Relaxed structures: Nb3W5

In Nb3W5, every Nb atom was replaced by Ti, Mo or Ta. Each began in the structure of Nb3W5, and the atoms and the lattice relaxed within its symmetry.

Nb3W5 (Pmm2), relaxed in PBEsol (our DFT code):
{"group": "Pmm2", "cell": {"a": 5.065, "b": 5.123, "c": 5.108}, "sites": [["Nb", "1b", 0, 0.5, 0.7508], ["Nb", "2e", 0.251, 0, 0.5025], ["W", "1a", 0, 0, 0.0055], ["W", "1b", 0, 0.5, 0.2484], ["W", "1d", 0.5, 0.5, 0.4946], ["W", "2h", 0.5, 0.2504, 0.9978]]}

Nb3W5 (Pmm2), relaxed in N12 (VASP):
{"group": "Pmm2", "cell": {"a": 5.078, "b": 5.131, "c": 5.12}, "sites": [["Nb", "1b", 0, 0.5, 0.7506], ["Nb", "2e", 0.2507, 0, 0.5029], ["W", "1a", 0, 0, 0.0067], ["W", "1b", 0, 0.5, 0.2492], ["W", "1d", 0.5, 0.5, 0.4935], ["W", "2h", 0.5, 0.2501, 0.9971]]}

Nb3W5 (Pmm2), relaxed in AM05 (VASP):
{"group": "Pmm2", "cell": {"a": 5.055, "b": 5.117, "c": 5.1}, "sites": [["Nb", "1b", 0, 0.5, 0.7508], ["Nb", "2e", 0.251, 0, 0.5025], ["W", "1a", 0, 0, 0.0054], ["W", "1b", 0, 0.5, 0.2485], ["W", "1d", 0.5, 0.5, 0.4948], ["W", "2h", 0.5, 0.2504, 0.9978]]}

Nb3W5 (Pmm2), relaxed in r2SCAN+SOC (our DFT code):
{"group": "Pmm2", "cell": {"a": 5.086, "b": 5.16, "c": 5.14}, "sites": [["Nb", "1b", 0, 0.5, 0.7507], ["Nb", "2e", 0.2511, 0, 0.5027], ["W", "1a", 0, 0, 0.0057], ["W", "1b", 0, 0.5, 0.2482], ["W", "1d", 0.5, 0.5, 0.4944], ["W", "2h", 0.5, 0.2504, 0.9978]]}

Nb3W5 (Pmm2), relaxed in HSE06 (our DFT code):
{"group": "Pmm2", "cell": {"a": 5.081, "b": 5.137, "c": 5.126}, "sites": [["Nb", "1b", 0, 0.5, 0.7507], ["Nb", "2e", 0.2512, 0, 0.5029], ["W", "1a", 0, 0, 0.0058], ["W", "1b", 0, 0.5, 0.2485], ["W", "1d", 0.5, 0.5, 0.4947], ["W", "2h", 0.5, 0.2504, 0.9972]]}

Ti3W5 (Pmm2), relaxed in PBEsol (our DFT code):
{"group": "Pmm2", "cell": {"a": 4.997, "b": 5.069, "c": 5.022}, "sites": [["Ti", "1b", 0, 0.5, 0.7493], ["Ti", "2e", 0.2515, 0, 0.5006], ["W", "1a", 0, 0, 0.0033], ["W", "1b", 0, 0.5, 0.2471], ["W", "1d", 0.5, 0.5, 0.4997], ["W", "2h", 0.5, 0.2499, 0.9997]]}

Ti3W5 (Pmm2), relaxed in r2SCAN+SOC (our DFT code):
{"group": "Pmm2", "cell": {"a": 5.025, "b": 5.102, "c": 5.053}, "sites": [["Ti", "1b", 0, 0.5, 0.7491], ["Ti", "2e", 0.2512, 0, 0.5001], ["W", "1a", 0, 0, 0.0032], ["W", "1b", 0, 0.5, 0.2469], ["W", "1d", 0.5, 0.5, 0.5003], ["W", "2h", 0.5, 0.2501, 0.0002]]}

Ti3W5 (Pmm2), relaxed in HSE06 (our DFT code):
{"group": "Pmm2", "cell": {"a": 5.047, "b": 5.069, "c": 5.04}, "sites": [["Ti", "1b", 0, 0.5, 0.7483], ["Ti", "2e", 0.2513, 0, 0.5004], ["W", "1a", 0, 0, 0.003], ["W", "1b", 0, 0.5, 0.2486], ["W", "1d", 0.5, 0.5, 0.4995], ["W", "2h", 0.5, 0.2496, 0.9999]]}

Mo3W5 (Pmm2), relaxed in PBEsol (our DFT code):
{"group": "Pmm2", "cell": {"a": 5.0, "b": 5.039, "c": 5.019}, "sites": [["Mo", "1b", 0, 0.5, 0.75], ["Mo", "2e", 0.2501, 0, 0.4991], ["W", "1a", 0, 0, 0.9992], ["W", "1b", 0, 0.5, 0.2497], ["W", "1d", 0.5, 0.5, 0.5008], ["W", "2h", 0.5, 0.2501, 0.001]]}

Mo3W5 (Pmm2), relaxed in r2SCAN+SOC (our DFT code):
{"group": "Pmm2", "cell": {"a": 5.023, "b": 5.068, "c": 5.045}, "sites": [["Mo", "1b", 0, 0.5, 0.7499], ["Mo", "2e", 0.2501, 0, 0.4992], ["W", "1a", 0, 0, 0.9994], ["W", "1b", 0, 0.5, 0.2493], ["W", "1d", 0.5, 0.5, 0.5008], ["W", "2h", 0.5, 0.2502, 0.0012]]}

Mo3W5 (Pmm2), relaxed in HSE06 (our DFT code):
{"group": "Pmm2", "cell": {"a": 5.005, "b": 5.054, "c": 5.027}, "sites": [["Mo", "1b", 0, 0.5, 0.7503], ["Mo", "2e", 0.2502, 0, 0.499], ["W", "1a", 0, 0, 0.9991], ["W", "1b", 0, 0.5, 0.2495], ["W", "1d", 0.5, 0.5, 0.5009], ["W", "2h", 0.5, 0.2502, 0.001]]}

Ta3W5 (Pmm2), relaxed in PBEsol (our DFT code):
{"group": "Pmm2", "cell": {"a": 5.097, "b": 5.11, "c": 5.101}, "sites": [["Ta", "1c", 0.5, 0, 0.2486], ["Ta", "2g", 0, 0.2508, 0.4972], ["W", "1a", 0, 0, 0.9949], ["W", "1c", 0.5, 0, 0.7502], ["W", "1d", 0.5, 0.5, 0.5053], ["W", "2f", 0.2503, 0.5, 0.0033]]}

Ta3W5 (Pmm2), relaxed in N12 (VASP):
{"group": "Pmm2", "cell": {"a": 5.101, "b": 5.118, "c": 5.107}, "sites": [["Ta", "1c", 0.5, 0, 0.249], ["Ta", "2g", 0, 0.2506, 0.4963], ["W", "1a", 0, 0, 0.9932], ["W", "1c", 0.5, 0, 0.7502], ["W", "1d", 0.5, 0.5, 0.5068], ["W", "2f", 0.2504, 0.5, 0.0041]]}

Ta3W5 (Pmm2), relaxed in AM05 (VASP):
{"group": "Pmm2", "cell": {"a": 5.093, "b": 5.103, "c": 5.095}, "sites": [["Ta", "1c", 0.5, 0, 0.2487], ["Ta", "2g", 0, 0.2508, 0.4972], ["W", "1a", 0, 0, 0.995], ["W", "1c", 0.5, 0, 0.7502], ["W", "1d", 0.5, 0.5, 0.5052], ["W", "2f", 0.2503, 0.5, 0.0032]]}

Ta3W5 (Pmm2), relaxed in r2SCAN+SOC (our DFT code):
{"group": "Pmm2", "cell": {"a": 5.123, "b": 5.135, "c": 5.125}, "sites": [["Ta", "1c", 0.5, 0, 0.2486], ["Ta", "2g", 0, 0.2508, 0.4972], ["W", "1a", 0, 0, 0.9951], ["W", "1c", 0.5, 0, 0.7502], ["W", "1d", 0.5, 0.5, 0.5053], ["W", "2f", 0.2503, 0.5, 0.0032]]}

Ta3W5 (Pmm2), relaxed in HSE06 (our DFT code):
{"group": "Pmm2", "cell": {"a": 5.111, "b": 5.131, "c": 5.121}, "sites": [["Ta", "1c", 0.5, 0, 0.2488], ["Ta", "2g", 0, 0.2509, 0.4969], ["W", "1a", 0, 0, 0.9946], ["W", "1c", 0.5, 0, 0.7501], ["W", "1d", 0.5, 0.5, 0.5053], ["W", "2f", 0.2506, 0.5, 0.0037]]}

Mo3W5 (Pmm2), held on the lattice of Nb3W5, relaxed in r2SCAN (our DFT code):
{"group": "Pmm2", "cell": {"a": 5.094, "b": 5.152, "c": 5.139}, "sites": [["Mo", "1b", 0, 0.5, 0.75], ["Mo", "2e", 0.2501, 0, 0.4991], ["W", "1a", 0, 0, 0.9997], ["W", "1b", 0, 0.5, 0.2493], ["W", "1d", 0.5, 0.5, 0.5004], ["W", "2h", 0.5, 0.2502, 0.0012]]}

Mo3W5 (Pmm2), held on the lattice of Nb3W5, relaxed in PBEsol (our DFT code):
{"group": "Pmm2", "cell": {"a": 5.065, "b": 5.123, "c": 5.108}, "sites": [["Mo", "1b", 0, 0.5, 0.75], ["Mo", "2e", 0.2501, 0, 0.4991], ["W", "1a", 0, 0, 0.9995], ["W", "1b", 0, 0.5, 0.2495], ["W", "1d", 0.5, 0.5, 0.5006], ["W", "2h", 0.5, 0.2501, 0.0012]]}

Mo3W5 (Pmm2), held on the lattice of Nb3W5, relaxed in r2SCAN+SOC (our DFT code):
{"group": "Pmm2", "cell": {"a": 5.086, "b": 5.16, "c": 5.14}, "sites": [["Mo", "1b", 0, 0.5, 0.7498], ["Mo", "2e", 0.2501, 0, 0.4991], ["W", "1a", 0, 0, 0.9997], ["W", "1b", 0, 0.5, 0.2491], ["W", "1d", 0.5, 0.5, 0.5005], ["W", "2h", 0.5, 0.2502, 0.0013]]}

Mo3W5 (Pmm2), held on the lattice of Nb3W5, relaxed in HSE06 (our DFT code):
{"group": "Pmm2", "cell": {"a": 5.081, "b": 5.136, "c": 5.126}, "sites": [["Mo", "1b", 0, 0.5, 0.7505], ["Mo", "2e", 0.2503, 0, 0.4989], ["W", "1a", 0, 0, 0.9993], ["W", "1b", 0, 0.5, 0.2493], ["W", "1d", 0.5, 0.5, 0.5007], ["W", "2h", 0.5, 0.2503, 0.0012]]}
